BaPdHgGa (R3m)

BaPdHgGa was modelled from BaPdInGa (R3m) by replacing In by Hg.

How was it computed?
Structure relaxed by r2SCAN in a DFT program. Relaxed separately: the hybrid HSE06, PBEsol and the machine-learned potential PET-MAD-S 1.6.

Computing times, on virtual CPUs of a shared AMD EPYC server
Method | k-points | One run
r2SCAN | 10×10×10 | 76 s on 1 CPU
PBEsol | 10×10×10 | 44 s on 1 CPU
r2SCAN+SOC | 10×10×10 | 69 s on 2 CPUs
HSE06 | 8×8×8 | 57 s on 6 CPUs
PET-MAD-S 1.6 | n/a | under 1 s on 1 CPU
One run is the wall time to compute the 4-atom cell from scratch, at fixed geometry with those k-points, plus any analysis of its bands, orbitals and charges, which differs between methods.

The Fermi velocity is from interpolated bands, which at times puts it 10 to 20% too low. HSE06 tends to make a metal's bands too wide and its moments too large, so a GGA is often nearer to measurement. The density of states is a broadened average over interpolated bands, and can be 20% or more from the value at the Fermi level itself.

Where are the atoms?
The crystal is trigonal (R3m). Its primitive cell in extended XYZ format, in Å:
4
Lattice="4.526 0 0 -2.263 -3.9196 0 0 2.6131 -5.8915" pbc="T T T"
Ga 2.263 1.307 -3.501
Pd 0 0 -3.618
Hg 2.263 -1.307 -2.362
Ba 0 0 -0.016

What is known of its stability?
At 0 K, r2SCAN finds no imaginary vibration at the zone centre.

What does the calculation predict?
Property | r2SCAN | HSE06 | PBEsol | PET-MAD-S 1.6
Formation energy (eV/atom) | −0.545 | −0.590 | −0.524 | −0.565
Volume per atom (Å³) | 26.13 | 26.45 | 25.22 | 25.84
Bulk modulus (GPa) | n/a | 48 | n/a | 51
Density of states at E_F (states/eV per atom) | 0.53 | 0.46 | 0.55 | n/a
Shear modulus (GPa) | n/a | 16 | n/a | 17
Debye temperature from elasticity (K) | n/a | 159 | n/a | 164
Highest phonon at Γ (cm⁻¹) | 164 | 158 | 172 | 158
Mean Fermi velocity (10⁵ m/s) | 5.5 | 6.5 | 5.3 | n/a

It has no band gap in r2SCAN. It has none in HSE06 either.